Tetragonal MgNb2Ru3 from first principles

This crystal was derived from MgNb2Ir3 (P4/mmm) by replacing Ir by Ru.

Method
We optimised the atoms and lattice with plane-wave r2SCAN in our DFT code, keeping the symmetry. For comparison we relaxed it with the hybrid HSE06 (our DFT code), PBEsol (our DFT code) and the machine-learned potential PET-OMat-S.

Computing times, on virtual CPUs of a shared AMD EPYC server
Method | k-points | One run
r2SCAN (our DFT code) | 13×13×4 | 37 s on 1 CPU
PBEsol (our DFT code) | 13×13×4 | 30 s on 1 CPU
r2SCAN+rVV10 (our DFT code) | 13×13×4 | 28 s on 1 CPU
mBEEF (VASP) | 13×13×4 | not given
HSE06 (our DFT code) | 11×11×3 | 33 s on 4 CPUs
HISS (our DFT code) | 11×11×3 | 34 s on 4 CPUs
PET-OMat-S | n/a | under 1 s on 1 CPU
PBEsol+DMFT (w2dynamics) | 14×14×4 | not given
One run is the wall time to compute the 6-atom cell from scratch, at fixed geometry with those k-points, plus any analysis of its bands, orbitals and charges, which differs between methods. DMFT's k-points and times are for primitive cells, which can have fewer atoms, and one run covers its bands and all the iterations of its loop.

The cell's proportions changed by 24% as it relaxed. HSE06 tends to make a metal's bands too wide and its moments too large, so a GGA is often nearer to measurement. The density of states is a broadened average over interpolated bands, and can be 20% or more from the value at the Fermi level itself. A review of the runs doubts the density of states, as the average over energy may be far from the value at the Fermi level itself, and can even change the other way.

Structure
data_MgNb2Ru3
_symmetry_space_group_name_H-M 'P4/mmm'
_symmetry_Int_Tables_number 123
_cell_length_a 3.154
_cell_length_b 3.154
_cell_length_c 9.439
_cell_angle_alpha 90
_cell_angle_beta 90
_cell_angle_gamma 90
loop_
_atom_site_label
_atom_site_fract_x
_atom_site_fract_y
_atom_site_fract_z
Mg1 0 0 0
Nb1 0 0 0.3259
Ru1 0.5 0.5 0.5
Ru2 0.5 0.5 0.1793

Properties
Property | r2SCAN | HSE06 | PBEsol | PET-OMat-S
Formation energy (eV/atom) | −0.364 | −0.501 | −0.277 | −0.277
Volume per atom (Å³) | 15.65 | 15.49 | 15.36 | 15.99
Bulk modulus (GPa) | n/a | 186 | 183 | 163
Density of states at E_F (states/eV per atom) | 0.39 | 0.16 | 0.42 | n/a
Shear modulus (GPa) | n/a | 113 | 93 | 86
Debye temperature from elasticity (K) | n/a | 465 | 423 | 410
Highest phonon at Γ (cm⁻¹) | 341 | 348 | 339 | 335

It has no band gap in r2SCAN, and the states at the Fermi level are mainly Ru d and Nb d. It has none in HSE06 or HISS either. Dynamical mean-field theory (PBEsol+DMFT in w2dynamics; U = 3 eV and J = 0.48 eV on Nb d; U = 4.7 eV and J = 0.62 eV on Ru d) describes the paramagnet at 600 K. Such results depend on U and J. The paramagnet is a Fermi liquid. It has a mass enhancement of 1.1 and no large unscreened d moment.

Stability
At 0 K, r2SCAN finds no imaginary vibration at the zone centre.